Au3Cu3In2Sn (P3m1)

This crystal was built from Au3Ag3In2Sn (P3m1; itself made from AuIn2 by substitution) by replacing Ag by Cu.

The geometry is from PBE (GPAW, 550 eV cutoff) under symmetry constraints. Values from the machine-learned potential SevenNet-0 follow a separate relaxation.

Computing times, on virtual CPUs of a shared server
Method | k-points | One run
PBE (GPAW) | 8×8×3 | 3 min on 2 CPUs
SevenNet-0 | n/a | under 1 s on 1 CPU
One run is the wall time to compute the 9-atom cell from scratch, at fixed geometry with those k-points, plus any analysis of its bands, orbitals and charges, which differs between methods.

An atom moved by 1.1 Å as the cell relaxed, so its bonds may not be those that it was built with. The density of states is a broadened average over interpolated bands, and can be 20% or more from the value at the Fermi level itself.

{"space_group": "P3m1 (No. 156)", "abc_angstrom": [4.432, 4.432, 10.359], "angles": [90, 90, 120], "sites": [["Cu", "1c", 0.6667, 0.3333, 0.3742], ["Cu", "1b", 0.3333, 0.6667, 0.0114], ["Cu", "1a", 0, 0, 0.358], ["In", "1c", 0.6667, 0.3333, 0.9594], ["In", "1b", 0.3333, 0.6667, 0.5254], ["Sn", "1a", 0, 0, 0.7649], ["Au", "1a", 0, 0, 0.1004], ["Au", "1c", 0.6667, 0.3333, 0.6444], ["Au", "1b", 0.3333, 0.6667, 0.2619]]}

Property | Method and value
Formation energy (eV/atom) | PBE gives 0.003, SevenNet-0 gives −0.013
Volume per atom (Å³) | PBE gives 19.58, SevenNet-0 gives 19.75
Bulk modulus (GPa) | SevenNet-0 gives 69
Density of states at E_F (states/eV per atom) | PBE gives 0.36

It has no band gap in PBE. Local-orbital vdW-DF-cx in the program SIESTA has no result, as it relaxes the crystal to another structure.

At 0 K, SevenNet-0 finds no imaginary vibration in a supercell of 36 atoms.